Crystal record: Li3Lu2ScPt3Ge3 (Imm2)

This crystal was modelled from LiScPtGe (F-43m) by replacing 66.7% of the Sc by Lu in an ordered pattern.

How was it computed?
We optimised the atoms and lattice with plane-wave r2SCAN, keeping the symmetry. We then ran the hybrid HSE06 on the result. For comparison we relaxed it with PBEsol.

Computing times, on virtual CPUs of a shared AMD EPYC server
Method | k-points | One run
r2SCAN | 6×6×6 | 1.8 min on 1 CPU
PBEsol | 6×6×6 | 80 s on 1 CPU
HSE06 | 4×4×4 | 74 s on 2 CPUs
One run is the wall time to compute the 12-atom cell from scratch, at fixed geometry with those k-points, plus any analysis of its bands, orbitals and charges, which differs between methods.

Spin-orbit coupling is left out of the properties listed below, though the crystal holds Pt.

Where are the atoms?
{"space_group": "Imm2 (No. 44)", "abc_angstrom": [4.494, 13.487, 6.363], "angles": [90, 90, 90], "sites": [["Li", "2a", 0, 0, 0.9857], ["Li", "4d", 0, 0.3367, 0.0076], ["Sc", "2b", 0, 0.5, 0.2505], ["Lu", "4d", 0, 0.1655, 0.2499], ["Ge", "2b", 0.5, 0, 0.2505], ["Ge", "4d", 0, 0.1675, 0.7496], ["Pt", "2a", 0, 0, 0.5115], ["Pt", "4d", 0, 0.3366, 0.4937]]}

What is known of its stability?
At 0 K, r2SCAN finds no imaginary vibration at the zone centre.

What does the calculation predict?
Property | Method and value
Band gap (eV) | r2SCAN gives 0.74, HSE06 gives 1.06, PBEsol gives 0.59
Formation energy (eV/atom) | r2SCAN gives −0.927, PBEsol gives −0.885
Volume per atom (Å³) | r2SCAN gives 16.07, PBEsol gives 15.78
Bulk modulus (GPa) | PBEsol gives 117
Harmonic-mean electron mass (m_e) | r2SCAN gives 0.696, PBEsol gives 0.578
Shear modulus (GPa) | PBEsol gives 52
Debye temperature from elasticity (K) | PBEsol gives 293

In r2SCAN the gap is indirect; the conduction edge is mainly Ge s and Pt s.